Relaxed structures: AgGaSe2

Shear strain was applied to AgGaSe2 between [110] and [001]. The strain is the decrease of the right angle between them, in hundredths of a radian. Only the atoms relaxed in the strained cells.

AgGaSe2 (I-42d), relaxed in HSE06 (VASP):
{"group": "I-42d", "cell": {"a": 6.023, "c": 11.06}, "sites": [["Ag", "4a", 0, 0, 0], ["Ga", "4b", 0, 0, 0.5], ["Se", "8d", 0.2164, 0.75, 0.625]]}

AgGaSe2 (I-42d), +0.75% shear strain between [110] and [001], relaxed in HSE06 (VASP):
{"group": "Cc", "cell": {"a": 8.517, "b": 8.517, "c": 6.955, "beta": 127.33}, "sites": [["Ag", "4a", 0.3736, 0.3766, 0.5], ["Ga", "4a", 0.3752, 0.1251, 0], ["Se", "4a", 0.018, 0.1423, 0.7513], ["Se", "4a", 0.4831, 0.1087, 0.7487]]}

AgGaSe2 (I-42d), +0.75% shear strain between [110] and [001], relaxed in PBEsol (VASP):
{"group": "Cc", "cell": {"a": 8.368, "b": 8.367, "c": 6.927, "beta": 126.72}, "sites": [["Ag", "4a", 0.3735, 0.3766, 0.5], ["Ga", "4a", 0.3752, 0.1251, 0], ["Se", "4a", 0.0138, 0.1381, 0.7513], ["Se", "4a", 0.4875, 0.1131, 0.7487]]}

AgGaSe2 (I-42d), +0.75% shear strain between [110] and [001], relaxed in r2SCAN (VASP):
{"group": "Cc", "cell": {"a": 8.499, "b": 8.499, "c": 6.93, "beta": 127.39}, "sites": [["Ag", "4a", 0.3733, 0.3775, 0.5], ["Ga", "4a", 0.3754, 0.1249, 0], ["Se", "4a", 0.0175, 0.1419, 0.7519], ["Se", "4a", 0.4838, 0.11, 0.7481]]}

AgGaSe2 (I-42d), +1.5% shear strain between [110] and [001], relaxed in HSE06 (VASP):
{"group": "Cc", "cell": {"a": 8.518, "b": 8.517, "c": 6.929, "beta": 127.06}, "sites": [["Ag", "4a", 0.372, 0.3784, 0.4998], ["Ga", "4a", 0.3756, 0.1252, 0.0002], ["Se", "4a", 0.0194, 0.143, 0.7528], ["Se", "4a", 0.4829, 0.1094, 0.7472]]}

AgGaSe2 (I-42d), +1.5% shear strain between [110] and [001], relaxed in PBEsol (VASP):
{"group": "Cc", "cell": {"a": 8.368, "b": 8.367, "c": 6.902, "beta": 126.45}, "sites": [["Ag", "4a", 0.3717, 0.379, 0.5], ["Ga", "4a", 0.3758, 0.125, 0.0001], ["Se", "4a", 0.0153, 0.139, 0.7531], ["Se", "4a", 0.4872, 0.1141, 0.7468]]}

AgGaSe2 (I-42d), +1.5% shear strain between [110] and [001], relaxed in r2SCAN (VASP):
{"group": "Cc", "cell": {"a": 8.499, "b": 8.499, "c": 6.905, "beta": 127.12}, "sites": [["Ag", "4a", 0.3715, 0.3803, 0.4999], ["Ga", "4a", 0.376, 0.1249, 0], ["Se", "4a", 0.0191, 0.1429, 0.754], ["Se", "4a", 0.4834, 0.1111, 0.746]]}

AgGaSe2 (I-42d), +2.25% shear strain between [110] and [001], relaxed in HSE06 (VASP):
{"group": "Cc", "cell": {"a": 8.518, "b": 8.517, "c": 6.904, "beta": 126.79}, "sites": [["Ag", "4a", 0.3707, 0.3798, 0.4999], ["Ga", "4a", 0.3758, 0.1254, 0.0001], ["Se", "4a", 0.0205, 0.1434, 0.754], ["Se", "4a", 0.483, 0.1098, 0.746]]}

AgGaSe2 (I-42d), +2.25% shear strain between [110] and [001], relaxed in PBEsol (VASP):
{"group": "Cc", "cell": {"a": 8.368, "b": 8.367, "c": 6.877, "beta": 126.17}, "sites": [["Ag", "4a", 0.3701, 0.3811, 0.4999], ["Ga", "4a", 0.3762, 0.125, 0.0002], ["Se", "4a", 0.0167, 0.1398, 0.7547], ["Se", "4a", 0.487, 0.1149, 0.7452]]}

AgGaSe2 (I-42d), +2.25% shear strain between [110] and [001], relaxed in r2SCAN (VASP):
{"group": "Cc", "cell": {"a": 8.499, "b": 8.499, "c": 6.88, "beta": 126.85}, "sites": [["Ag", "4a", 0.3697, 0.3829, 0.4998], ["Ga", "4a", 0.3765, 0.1248, 0.0002], ["Se", "4a", 0.0207, 0.1438, 0.7559], ["Se", "4a", 0.4831, 0.1121, 0.7441]]}
